Relaxed structures: Y2CH2

Films of Y2CH2 with (11-20) faces were cut to different thicknesses. Each has the bulk's composition, and bare surfaces. The in-plane lattice was held at the bulk's, and all atoms relaxed.

Y2CH2 (P-3m1), relaxed in PBEsol (GPAW):
{"group": "P-3m1", "cell": {"a": 3.622, "c": 5.926}, "sites": [["C", "1a", 0, 0, 0], ["H", "2d", "1/3", "2/3", 0.6115], ["Y", "2d", "1/3", "2/3", 0.2262]]}

The (11-20) surface of Y2CH2 (P-3m1), 3.6 Å film, relaxed in PBEsol (GPAW):
10
Lattice="5.928 0 0 0 6.2726 0 0 0 14.814" pbc="T T F"
H 2.307 0.979 6.466
H 3.621 5.294 6.466
Y 4.545 1.276 6.639
Y 1.383 4.996 6.639
C 0 3.136 6.971
C 0 0 7.843
Y 1.383 1.86 8.175
Y 4.545 4.413 8.175
H 3.621 2.158 8.348
H 2.307 4.115 8.348

The (11-20) surface of Y2CH2 (P-3m1), 5.4 Å film, relaxed in PBEsol (GPAW):
15
Lattice="5.928 0 0 0 6.2726 0 0 0 16.628" pbc="T T F"
H 2.33 0.939 6.538
H 3.598 5.333 6.538
Y 4.554 1.182 6.628
Y 1.374 5.09 6.628
C 0 3.136 6.711
C 0 0 8.314
Y 1.362 2.055 8.314
H 3.633 2.096 8.314
H 2.295 4.177 8.314
Y 4.566 4.217 8.314
C 0 3.136 9.917
Y 4.554 1.182 10
Y 1.374 5.09 10
H 2.33 0.939 10.09
H 3.598 5.333 10.09

The (11-20) surface of Y2CH2 (P-3m1), 7.3 Å film, relaxed in PBEsol (GPAW):
20
Lattice="5.928 0 0 0 6.2726 0 0 0 18.442" pbc="T T F"
H 2.343 0.952 6.545
H 3.585 5.321 6.545
Y 4.564 1.181 6.643
Y 1.364 5.092 6.643
C 0 3.136 6.801
C 0 0 8.143
Y 1.362 2.032 8.257
H 3.64 2.112 8.313
H 2.287 4.161 8.313
Y 4.566 4.241 8.257
H 2.287 1.024 10.129
H 3.64 5.248 10.129
Y 4.566 1.105 10.185
Y 1.362 5.168 10.185
C 0 3.136 10.299
C 0 0 11.641
Y 1.364 1.956 11.799
Y 4.564 4.317 11.799
H 3.585 2.184 11.897
H 2.343 4.088 11.897
